Crystal record: Pt2HfSi (P21/m)

This crystal was derived from Pt2GeSi (P21/m; itself made from PtSi by substitution) by replacing Ge by Hf.

How was it computed?
The geometry is from PBEsol (VASP, 500 eV cutoff) under symmetry constraints. Values from the machine-learned potential PET-OMat-S follow a separate relaxation.

Computing times, on virtual CPUs of a shared server
Method | k-points | One run
PBEsol (VASP) | 7×10×6 | 4.7 min on 2 CPUs
r2SCAN+rVV10 (VASP) | 7×10×6 | 4.8 min on 4 CPUs
PET-OMat-S | n/a | under 1 s on 1 CPU
One run is the wall time to compute the 8-atom cell from scratch, at fixed geometry with those k-points, plus any analysis of its bands, orbitals and charges, which differs between methods.

The cell's proportions changed by 46% as it relaxed. The density of states is a broadened average over interpolated bands, and can be 20% or more from the value at the Fermi level itself.

Where are the atoms?
The crystal is monoclinic (P21/m). Its primitive cell in JSON:
{"lattice_angstrom": [[6.3748, 0.0, 0.5475], [0.0, 4.2365, 0.0], [0.6008, 0.0, 4.9886]], "species": ["Si", "Si", "Hf", "Hf", "Pt", "Pt", "Pt", "Pt"], "fractional": [[0.6697, 0.25, 0.1142], [0.3303, 0.75, 0.8858], [0.2031, 0.25, 0.3039], [0.7969, 0.75, 0.6961], [0.4618, 0.25, 0.7033], [0.5382, 0.75, 0.2967], [0.0164, 0.25, 0.8217], [0.9836, 0.75, 0.1783]]}

What is known of its stability?
At 0 K, PET-OMat-S finds no imaginary vibration in a supercell of 64 atoms.

What does the calculation predict?
Property | Method and value
Formation energy (eV/atom) | PBEsol gives −0.874, PET-OMat-S gives −0.844
Volume per atom (Å³) | PBEsol gives 16.67, PET-OMat-S gives 17.39
Bulk modulus (GPa) | PET-OMat-S gives 144
Density of states at E_F (states/eV per atom) | PBEsol gives 0.42

It has no band gap in PBEsol, and the states at the Fermi level are mainly Pt d and Hf d.